Relaxed structures: Mg5Zn3O8

The amount of Cd in Mg5Zn3O8 was varied, by putting it in place of one Zn atom (site 1 of 2) in cells of 48 and 32 atoms. In each cell the atoms and the lattice relaxed.

Mg5Zn3O8 (R-3m), relaxed in HSE06:
{"group": "R-3m", "cell": {"a": 2.99, "c": 58.638}, "sites": [["Mg", "3a", 0, 0, 0], ["Mg", "6c", 0, 0, 0.2508], ["Mg", "6c", 0, 0, 0.3746], ["O", "6c", 0, 0, 0.0619], ["O", "6c", 0, 0, 0.1879], ["O", "6c", 0, 0, 0.3127], ["O", "6c", 0, 0, 0.4361], ["Zn", "3b", 0, 0, 0.5], ["Zn", "6c", 0, 0, 0.1242]]}

Mg5Zn3O8 (R-3m), relaxed in PBEsol:
{"group": "R-3m", "cell": {"a": 2.994, "c": 58.653}, "sites": [["Mg", "3a", 0, 0, 0], ["Mg", "6c", 0, 0, 0.2505], ["Mg", "6c", 0, 0, 0.3747], ["O", "6c", 0, 0, 0.0621], ["O", "6c", 0, 0, 0.1878], ["O", "6c", 0, 0, 0.3126], ["O", "6c", 0, 0, 0.4364], ["Zn", "3b", 0, 0, 0.5], ["Zn", "6c", 0, 0, 0.1244]]}

Mg5Zn3O8 (R-3m), relaxed in r2SCAN+D3(BJ)-ATM:
{"group": "R-3m", "cell": {"a": 2.982, "c": 58.463}, "sites": [["Mg", "3a", 0, 0, 0], ["Mg", "6c", 0, 0, 0.2507], ["Mg", "6c", 0, 0, 0.3746], ["O", "6c", 0, 0, 0.062], ["O", "6c", 0, 0, 0.1879], ["O", "6c", 0, 0, 0.3127], ["O", "6c", 0, 0, 0.4362], ["Zn", "3b", 0, 0, 0.5], ["Zn", "6c", 0, 0, 0.1243]]}

Cd substituting for Zn (site 1 of 2) in Mg5Zn3O8 (R-3m), 11.1% Cd, relaxed in HSE06:
48
Lattice="4.5068 -2.602 0 4.5068 2.602 0 -1.5023 0.8673 19.6624" pbc="T T T"
Mg 0 0 0.02
Mg 3.005 0 0.02
Mg 6.009 0 0.02
O 3.005 -1.735 1.229
O 1.502 0.867 1.229
O 4.507 0.868 1.229
Mg 1.502 -0.867 2.436
Mg 4.507 -0.868 2.436
Mg 3.004 1.735 2.436
O 0 0.001 3.645
O 3.004 0 3.645
O 6.01 0 3.645
Mg 3.005 -1.735 4.854
Mg 1.502 0.867 4.854
Mg 4.507 0.867 4.852
O 4.507 -0.861 6.039
O 3.01 1.732 6.039
O 6.004 1.731 6.039
Zn 0 0.001 7.29
Zn 3.003 -0.001 7.29
Zn 6.01 -0.001 7.29
O 3.005 -1.735 8.507
O 1.502 0.867 8.507
O 4.507 0.867 8.583
Zn 1.508 -0.864 9.77
Zn 4.507 -0.874 9.77
Zn 2.999 1.738 9.77
O 2.916 -0.051 11.011
O 6.098 -0.051 11.011
O 0 0.102 11.011
Zn 3.005 -1.735 12.339
Zn 1.502 0.867 12.339
Cd 4.507 0.867 12.309
O 4.507 -0.938 13.667
O 1.564 -0.832 13.667
O 2.943 1.77 13.667
Mg 0 0.002 14.848
Mg 3.002 -0.001 14.848
Mg 6.011 -0.001 14.848
O 4.507 0.867 16.038
O 3.005 -1.735 16.069
O 1.502 0.867 16.069
Mg 1.504 -0.866 17.266
Mg 4.507 -0.87 17.266
Mg 3.002 1.736 17.266
O 3.007 0.001 18.475
O 6.007 0.001 18.475
O 4.507 2.599 18.475

Cd substituting for Zn (site 1 of 2) in Mg5Zn3O8 (R-3m), 11.1% Cd, relaxed in PBEsol:
48
Lattice="4.5111 -2.6045 0 4.5111 2.6044 0 -1.5038 0.8682 19.6759" pbc="T T T"
Mg 0 0 0.02
Mg 3.007 0 0.02
Mg 6.015 0 0.02
O 3.008 -1.736 1.234
O 1.504 0.868 1.234
O 4.511 0.868 1.235
Mg 1.504 -0.868 2.446
Mg 4.511 -0.869 2.445
Mg 3.007 1.736 2.446
O 0 0.001 3.66
O 3.006 -0.001 3.66
O 6.016 -0.001 3.66
Mg 3.007 -1.736 4.873
Mg 1.504 0.868 4.873
Mg 4.511 0.868 4.87
O 4.511 -0.86 6.057
O 3.014 1.732 6.057
O 6.008 1.732 6.057
Zn 0 0.001 7.305
Zn 3.006 -0.001 7.305
Zn 6.016 -0.001 7.305
O 3.007 -1.736 8.512
O 1.504 0.868 8.512
O 4.511 0.868 8.597
Zn 1.508 -0.866 9.776
Zn 4.511 -0.873 9.776
Zn 3.003 1.739 9.776
O 2.911 -0.056 11.012
O 6.111 -0.056 11.012
O 0 0.112 11.012
Zn 3.007 -1.736 12.34
Zn 1.504 0.868 12.34
Cd 4.511 0.868 12.299
O 4.511 -0.939 13.664
O 1.565 -0.833 13.664
O 2.946 1.772 13.664
Mg 0 0 14.843
Mg 3.007 0 14.843
Mg 6.014 0 14.843
O 4.511 0.868 16.04
O 3.007 -1.736 16.068
O 1.504 0.868 16.068
Mg 1.506 -0.867 17.27
Mg 4.511 -0.871 17.27
Mg 3.005 1.738 17.27
O 3.01 0.001 18.484
O 6.012 0.001 18.484
O 4.511 2.602 18.484

Cd substituting for Zn (site 1 of 2) in Mg5Zn3O8 (R-3m), 11.1% Cd, relaxed in r2SCAN:
48
Lattice="4.5058 -2.6014 0 4.5057 2.6014 0 -1.5019 0.8671 19.6619" pbc="T T T"
Mg 0 0 0.02
Mg 3.004 0 0.02
Mg 6.008 0 0.02
O 3.004 -1.734 1.231
O 1.502 0.867 1.231
O 4.505 0.867 1.231
Mg 1.502 -0.867 2.438
Mg 4.506 -0.867 2.438
Mg 3.004 1.734 2.438
O 0 0.001 3.649
O 3.003 0 3.649
O 6.009 0 3.648
Mg 3.004 -1.734 4.858
Mg 1.502 0.867 4.858
Mg 4.506 0.867 4.856
O 4.506 -0.86 6.043
O 3.01 1.731 6.043
O 6.001 1.731 6.043
Zn 0 0.001 7.292
Zn 3.003 -0.001 7.292
Zn 6.009 -0.001 7.292
O 3.004 -1.734 8.503
O 1.502 0.867 8.503
O 4.506 0.867 8.581
Zn 1.506 -0.865 9.768
Zn 4.506 -0.872 9.768
Zn 3 1.737 9.768
O 2.907 -0.056 11.007
O 6.104 -0.056 11.007
O 0 0.112 11.007
Zn 3.004 -1.734 12.338
Zn 1.502 0.867 12.338
Cd 4.506 0.867 12.299
O 4.506 -0.939 13.665
O 1.564 -0.831 13.665
O 2.942 1.77 13.665
Mg 0 0.001 14.844
Mg 3.003 0 14.844
Mg 6.008 0 14.844
O 4.506 0.867 16.038
O 3.004 -1.734 16.066
O 1.502 0.867 16.066
Mg 1.504 -0.866 17.264
Mg 4.506 -0.87 17.264
Mg 3.001 1.736 17.264
O 3.006 0.002 18.475
O 6.005 0.001 18.475
O 4.506 2.598 18.475

Cd substituting for Zn (site 1 of 2) in Mg5Zn3O8 (R-3m), 11.1% Cd, relaxed in r2SCAN+D3(BJ)-ATM:
48
Lattice="4.4936 -2.5944 0 4.4936 2.5944 0 -1.4978 0.8648 19.6067" pbc="T T T"
Mg 0 0 0.021
Mg 2.996 0 0.021
Mg 5.992 0 0.021
O 2.996 -1.729 1.227
O 1.498 0.864 1.227
O 4.493 0.865 1.228
Mg 1.498 -0.865 2.432
Mg 4.494 -0.865 2.432
Mg 2.996 1.73 2.432
O 0 0.001 3.638
O 2.995 0 3.638
O 5.992 0 3.638
Mg 2.996 -1.73 4.845
Mg 1.498 0.865 4.845
Mg 4.494 0.865 4.842
O 4.494 -0.856 6.027
O 3.003 1.725 6.027
O 5.984 1.725 6.027
Zn 0 0.002 7.272
Zn 2.994 -0.001 7.272
Zn 5.993 -0.001 7.272
O 2.996 -1.73 8.481
O 1.498 0.865 8.481
O 4.494 0.865 8.558
Zn 1.502 -0.862 9.736
Zn 4.494 -0.87 9.736
Zn 2.991 1.732 9.736
O 2.902 -0.054 10.969
O 6.085 -0.054 10.969
O 0 0.108 10.969
Zn 2.996 -1.73 12.303
Zn 1.498 0.865 12.303
Cd 4.494 0.865 12.266
O 4.494 -0.936 13.629
O 1.559 -0.829 13.629
O 2.935 1.765 13.629
Mg 0 0.001 14.805
Mg 2.995 -0.001 14.805
Mg 5.993 -0.001 14.805
O 2.996 -1.73 16.023
O 1.498 0.865 16.023
O 4.494 0.865 15.994
Mg 1.5 -0.864 17.217
Mg 4.494 -0.867 17.217
Mg 2.994 1.731 17.217
O 2.998 0.001 18.423
O 5.989 0.001 18.423
O 4.494 2.592 18.423

Cd substituting for Zn (site 1 of 2) in Mg5Zn3O8 (R-3m), 16.7% Cd, relaxed in HSE06:
32
Lattice="-3.0065 0 0 1.5032 -2.6037 0 0 1.7358 39.4818" pbc="T T T"
O 0 -1.736 1.115
Mg -1.503 -0.868 2.323
O 0 0 3.531
Mg 0 -1.736 4.74
O -1.503 -0.868 5.924
Zn 0 0 7.177
O 0 -1.736 8.414
Zn -1.503 -0.868 9.656
O 0 0 10.872
Cd 0 -1.736 12.38
O -1.503 -0.868 13.895
Mg 0 0 15.061
O 0 -1.736 16.272
Mg -1.503 -0.868 17.48
O 0 0 18.687
Mg -1.503 0.868 19.895
O -1.503 -0.868 21.103
Mg 0 0 22.311
O -1.503 0.868 23.519
Mg -1.503 -0.868 24.728
O 0 0 25.913
Zn -1.503 0.868 27.164
O -1.503 -0.868 28.403
Zn 0 0 29.642
O -1.503 0.868 30.882
Zn -1.503 -0.868 32.12
O 0 0 33.373
Mg -1.503 0.868 34.557
O -1.503 -0.868 35.766
Mg 0 0 36.973
O -1.503 0.868 38.182
Mg -1.503 -0.868 39.389

Cd substituting for Zn (site 1 of 2) in Mg5Zn3O8 (R-3m), 16.7% Cd, relaxed in PBEsol:
32
Lattice="-3.0093 0 0 1.5046 -2.6061 0 0 1.7374 39.508" pbc="T T T"
O 0 -1.737 1.117
Mg -1.505 -0.869 2.329
O 0 0 3.541
Mg 0 -1.737 4.754
O -1.505 -0.869 5.938
Zn 0 0 7.186
O 0 -1.737 8.418
Zn -1.505 -0.869 9.655
O 0 0 10.857
Cd 0 -1.737 12.376
O -1.505 -0.869 13.901
Mg 0 0 15.062
O 0 -1.737 16.279
Mg -1.505 -0.869 17.49
O 0 0 18.702
Mg -1.505 0.869 19.914
O -1.505 -0.869 21.127
Mg 0 0 22.339
O -1.505 0.869 23.551
Mg -1.505 -0.869 24.765
O 0 0 25.949
Zn -1.505 0.869 27.196
O -1.505 -0.869 28.429
Zn 0 0 29.663
O -1.505 0.869 30.897
Zn -1.505 -0.869 32.13
O 0 0 33.378
Mg -1.505 0.869 34.562
O -1.505 -0.869 35.776
Mg 0 0 36.988
O -1.505 0.869 38.2
Mg -1.505 -0.869 39.412

Cd substituting for Zn (site 1 of 2) in Mg5Zn3O8 (R-3m), 16.7% Cd, relaxed in r2SCAN:
32
Lattice="-3.0058 0 0 1.5029 -2.6031 0 0 1.7354 39.4917" pbc="T T T"
O 0 -1.735 1.113
Mg -1.503 -0.868 2.322
O 0 0 3.531
Mg 0 -1.735 4.742
O -1.503 -0.868 5.925
Zn 0 0 7.176
O 0 -1.735 8.41
Zn -1.503 -0.868 9.649
O 0 0 10.857
Cd 0 -1.735 12.377
O -1.503 -0.868 13.905
Mg 0 0 15.068
O 0 -1.735 16.28
Mg -1.503 -0.868 17.489
O 0 0 18.698
Mg -1.503 0.868 19.907
O -1.503 -0.868 21.117
Mg 0 0 22.326
O -1.503 0.868 23.535
Mg -1.503 -0.868 24.746
O 0 0 25.929
Zn -1.503 0.868 27.18
O -1.503 -0.868 28.415
Zn 0 0 29.651
O -1.503 0.868 30.888
Zn -1.503 -0.868 32.123
O 0 0 33.374
Mg -1.503 0.868 34.557
O -1.503 -0.868 35.768
Mg 0 0 36.977
O -1.503 0.868 38.186
Mg -1.503 -0.868 39.395

Cd substituting for Zn (site 1 of 2) in Mg5Zn3O8 (R-3m), 16.7% Cd, relaxed in r2SCAN+D3(BJ)-ATM:
32
Lattice="-2.9971 0 0 1.4986 -2.5956 0 0 1.7304 39.3861" pbc="T T T"
O 0 -1.73 1.108
Mg -1.499 -0.865 2.314
O 0 0 3.519
Mg 0 -1.73 4.726
O -1.499 -0.865 5.905
Zn 0 0 7.154
O 0 -1.73 8.385
Zn -1.499 -0.865 9.623
O 0 0 10.828
Cd 0 -1.73 12.346
O -1.499 -0.865 13.872
Mg 0 0 15.031
O 0 -1.73 16.239
Mg -1.499 -0.865 17.444
O 0 0 18.649
Mg -1.499 0.865 19.855
O -1.499 -0.865 21.06
Mg 0 0 22.265
O -1.499 0.865 23.471
Mg -1.499 -0.865 24.677
O 0 0 25.857
Zn -1.499 0.865 27.105
O -1.499 -0.865 28.339
Zn 0 0 29.572
O -1.499 0.865 30.807
Zn -1.499 -0.865 32.039
O 0 0 33.288
Mg -1.499 0.865 34.467
O -1.499 -0.865 35.674
Mg 0 0 36.879
O -1.499 0.865 38.084
Mg -1.499 -0.865 39.289
